Relaxed structures: Al2NP

The amount of Sn in strained Al2NP was varied, by putting it in place of one P atom in cells of 36 and 16 atoms. In each cell the atoms and the lattice normal to the strained plane relaxed.

Sn substituting for P in Al2NP (P3m1), under -2% of biaxial strain in the (0001) plane (on the ordered crystal's own axes), 11.1% Sn, relaxed in PBEsol (VASP):
{"group": "R3m", "cell": {"a": 10.171, "c": 17.876}, "sites": [["Al", "3a", 0, 0, 0.2332], ["Al", "3a", 0, 0, 0.5658], ["Al", "3a", 0, 0, 0.9209], ["Al", "9b", 0.1031, 0.5515, 0.3624], ["Al", "9b", 0.1042, 0.5521, 0.7083], ["Al", "9b", 0.111, 0.222, 0.3694], ["Al", "18c", 0.0001, 0.3363, 0.5672], ["N", "9b", 0.1045, 0.5523, 0.6022], ["N", "9b", 0.1077, 0.5538, 0.2576], ["N", "9b", 0.1107, 0.5553, 0.9288], ["P", "3a", 0, 0, 0.0981], ["P", "3a", 0, 0, 0.4313], ["P", "18c", 0.0073, 0.3394, 0.4336], ["Sn", "3a", 0, 0, 0.7799]]}

Sn substituting for P in Al2NP (P3m1), under -2% of biaxial strain in the (0001) plane (on the ordered crystal's own axes), 25% Sn, relaxed in PBEsol (VASP):
16
Lattice="-3.3904 -0.0008 -6.2105 3.3904 -0.0008 -6.2105 -3.3904 -5.8724 -0.0005" pbc="T T T"
Sn -3.39 -3.946 -10.154
P -1.72 -0.95 -10.249
Al -1.353 -2.744 -8.805
Al 0 -0.406 -8.78
N -3.39 -5.861 -6.925
N -1.738 -2.922 -6.942
Al -3.39 -3.916 -6.534
Al 0 -3.903 -6.541
Al -1.695 -0.978 -6.446
Al 1.695 -0.978 -6.446
P -3.39 -3.964 -4.058
P -1.67 -0.95 -4.038
Al 0 -0.002 -2.797
Al -2.037 -2.743 -2.595
N 0 -0.019 -0.87
N -1.653 -2.921 -0.732
